Relaxed structures: HgSe

Biaxial strain was applied to HgSe in the (001) plane. Positive strain is tensile. The atoms and the rest of the lattice relaxed, so that the only stress is the imposed one.

HgSe (F-43m), -0.75% biaxial strain in the (001) plane, relaxed in r2SCAN (our DFT code):
{"group": "I-4m2", "cell": {"a": 4.34, "c": 6.255}, "sites": [["Hg", "2a", 0, 0, 0], ["Se", "2d", 0, 0.5, 0.75]]}

HgSe (F-43m), -0.75% biaxial strain in the (001) plane, relaxed in PBEsol (VASP):
{"group": "I-4m2", "cell": {"a": 4.313, "c": 6.216}, "sites": [["Hg", "2a", 0, 0, 0], ["Se", "2d", 0, 0.5, 0.75]]}

HgSe (F-43m), -0.75% biaxial strain in the (001) plane, relaxed in LDA (our DFT code):
{"group": "I-4m2", "cell": {"a": 4.255, "c": 6.135}, "sites": [["Hg", "2a", 0, 0, 0], ["Se", "2d", 0, 0.5, 0.75]]}

HgSe (F-43m), -0.75% biaxial strain in the (001) plane, relaxed in r2SCAN+SOC (our DFT code):
{"group": "I-4m2", "cell": {"a": 4.324, "c": 6.232}, "sites": [["Hg", "2a", 0, 0, 0], ["Se", "2d", 0, 0.5, 0.75]]}

HgSe (F-43m), +0.75% biaxial strain in the (001) plane, relaxed in r2SCAN (our DFT code):
{"group": "I-4m2", "cell": {"a": 4.405, "c": 6.11}, "sites": [["Hg", "2a", 0, 0, 0], ["Se", "2d", 0, 0.5, 0.75]]}

HgSe (F-43m), +0.75% biaxial strain in the (001) plane, relaxed in PBEsol (VASP):
{"group": "I-4m2", "cell": {"a": 4.378, "c": 6.074}, "sites": [["Hg", "2a", 0, 0, 0], ["Se", "2d", 0, 0.5, 0.75]]}

HgSe (F-43m), +0.75% biaxial strain in the (001) plane, relaxed in LDA (our DFT code):
{"group": "I-4m2", "cell": {"a": 4.319, "c": 5.992}, "sites": [["Hg", "2a", 0, 0, 0], ["Se", "2d", 0, 0.5, 0.75]]}

HgSe (F-43m), +0.75% biaxial strain in the (001) plane, relaxed in r2SCAN+SOC (our DFT code):
{"group": "I-4m2", "cell": {"a": 4.389, "c": 6.09}, "sites": [["Hg", "2a", 0, 0, 0], ["Se", "2d", 0, 0.5, 0.75]]}

HgSe (F-43m), +1.5% biaxial strain in the (001) plane, relaxed in r2SCAN (our DFT code):
{"group": "I-4m2", "cell": {"a": 4.438, "c": 6.038}, "sites": [["Hg", "2a", 0, 0, 0], ["Se", "2d", 0, 0.5, 0.75]]}

HgSe (F-43m), +1.5% biaxial strain in the (001) plane, relaxed in LDA (our DFT code):
{"group": "I-4m2", "cell": {"a": 4.351, "c": 5.921}, "sites": [["Hg", "2a", 0, 0, 0], ["Se", "2d", 0, 0.5, 0.75]]}

HgSe (F-43m), +1.5% biaxial strain in the (001) plane, relaxed in r2SCAN+SOC (our DFT code):
{"group": "I-4m2", "cell": {"a": 4.422, "c": 6.018}, "sites": [["Hg", "2a", 0, 0, 0], ["Se", "2d", 0, 0.5, 0.75]]}

HgSe (F-43m), +1.5% biaxial strain in the (001) plane, other dimensions held, relaxed in r2SCAN (our DFT code):
{"group": "I-4m2", "cell": {"a": 4.438, "c": 6.184}, "sites": [["Hg", "2a", 0, 0, 0], ["Se", "2d", 0, 0.5, 0.75]]}

HgSe (F-43m), +1.5% biaxial strain in the (001) plane, other dimensions held, relaxed in PBEsol (VASP):
{"group": "I-4m2", "cell": {"a": 4.411, "c": 6.146}, "sites": [["Hg", "2a", 0, 0, 0], ["Se", "2c", 0, 0.5, 0.25]]}

HgSe (F-43m), +1.5% biaxial strain in the (001) plane, other dimensions held, relaxed in LDA (our DFT code):
{"group": "I-4m2", "cell": {"a": 4.351, "c": 6.063}, "sites": [["Hg", "2a", 0, 0, 0], ["Se", "2d", 0, 0.5, 0.75]]}

HgSe (F-43m), +1.5% biaxial strain in the (001) plane, other dimensions held, relaxed in r2SCAN+SOC (our DFT code):
{"group": "I-4m2", "cell": {"a": 4.422, "c": 6.161}, "sites": [["Hg", "2a", 0, 0, 0], ["Se", "2d", 0, 0.5, 0.75]]}
